Relaxed structures: Sr2WAgO6

A uniaxial stress strained Sr2WAgO6 along [001]. Positive strain is tensile. Indices refer to the conventional cell of the ordered crystal (C2/m). The atoms and the rest of the lattice relaxed, so that the only stress is the imposed one.

Sr2WAgO6 (C2/m), relaxed in PBEsol (GPAW):
{"group": "C2/m", "cell": {"a": 10.223, "b": 5.523, "c": 5.596, "beta": 120.24}, "sites": [["Ag", "2a", 0, 0, 0], ["O", "4i", 0.2033, 0.5, 0.7982], ["O", "8j", 0.0577, 0.256, 0.3226], ["Sr", "4i", 0.2447, 0, 0.7279], ["W", "2d", 0, 0.5, 0.5]]}

Sr2WAgO6 (C2/m), +1.2% uniaxial strain along [001], relaxed in r2SCAN (VASP):
{"group": "C2/m", "cell": {"a": 10.265, "b": 5.556, "c": 5.716, "beta": 121.75}, "sites": [["Ag", "2a", 0, 0, 0], ["O", "4i", 0.2074, 0.5, 0.7994], ["O", "8j", 0.0545, 0.2572, 0.3224], ["Sr", "4i", 0.247, 0, 0.7327], ["W", "2d", 0, 0.5, 0.5]]}

Sr2WAgO6 (C2/m), +1.2% uniaxial strain along [001], relaxed in PBEsol (GPAW):
{"group": "C2/m", "cell": {"a": 10.223, "b": 5.508, "c": 5.663, "beta": 121.14}, "sites": [["Ag", "2a", 0, 0, 0], ["O", "4i", 0.2055, 0.5, 0.8003], ["O", "8j", 0.0567, 0.2558, 0.3235], ["Sr", "4i", 0.2464, 0, 0.7309], ["W", "2d", 0, 0.5, 0.5]]}

Sr2WAgO6 (C2/m), +2.4% uniaxial strain along [001], relaxed in r2SCAN (VASP):
{"group": "C2/m", "cell": {"a": 10.268, "b": 5.542, "c": 5.784, "beta": 122.53}, "sites": [["Ag", "2a", 0, 0, 0], ["O", "4i", 0.2092, 0.5, 0.8015], ["O", "8j", 0.0538, 0.257, 0.3235], ["Sr", "4i", 0.2485, 0, 0.7354], ["W", "2d", 0, 0.5, 0.5]]}

Sr2WAgO6 (C2/m), +2.4% uniaxial strain along [001], relaxed in PBEsol (GPAW):
{"group": "C2/m", "cell": {"a": 10.225, "b": 5.493, "c": 5.73, "beta": 121.98}, "sites": [["Ag", "2a", 0, 0, 0], ["O", "4i", 0.2075, 0.5, 0.8024], ["O", "8j", 0.0559, 0.2556, 0.3246], ["Sr", "4i", 0.248, 0, 0.7338], ["W", "2d", 0, 0.5, 0.5]]}

Sr2WAgO6 (C2/m), +3.6% uniaxial strain along [001], relaxed in r2SCAN (VASP):
{"group": "C2/m", "cell": {"a": 10.27, "b": 5.529, "c": 5.852, "beta": 123.25}, "sites": [["Ag", "2a", 0, 0, 0], ["O", "4i", 0.2109, 0.5, 0.8034], ["O", "8j", 0.0532, 0.2569, 0.3247], ["Sr", "4i", 0.2497, 0, 0.738], ["W", "2d", 0, 0.5, 0.5]]}

Sr2WAgO6 (C2/m), +3.6% uniaxial strain along [001], relaxed in PBEsol (GPAW):
{"group": "C2/m", "cell": {"a": 10.224, "b": 5.48, "c": 5.798, "beta": 122.77}, "sites": [["Ag", "2a", 0, 0, 0], ["O", "4i", 0.2094, 0.5, 0.8045], ["O", "8j", 0.0552, 0.2555, 0.3257], ["Sr", "4i", 0.2494, 0, 0.7364], ["W", "2d", 0, 0.5, 0.5]]}

Sr2WAgO6 (C2/m), +3.6% uniaxial strain along [001], other dimensions held, relaxed in r2SCAN (VASP):
{"group": "C2/m", "cell": {"a": 10.359, "b": 5.571, "c": 5.851, "beta": 121.78}, "sites": [["Ag", "2a", 0, 0, 0], ["O", "4i", 0.2046, 0.5, 0.7982], ["O", "8j", 0.0558, 0.2571, 0.327], ["Sr", "4i", 0.2468, 0, 0.733], ["W", "2d", 0, 0.5, 0.5]]}

Sr2WAgO6 (C2/m), +3.6% uniaxial strain along [001], other dimensions held, relaxed in PBEsol (GPAW):
{"group": "C2/m", "cell": {"a": 10.319, "b": 5.523, "c": 5.797, "beta": 121.14}, "sites": [["Ag", "2a", 0, 0, 0], ["O", "4i", 0.2023, 0.5, 0.7988], ["O", "8j", 0.058, 0.2556, 0.3279], ["Sr", "4i", 0.2462, 0, 0.7311], ["W", "2d", 0, 0.5, 0.5]]}
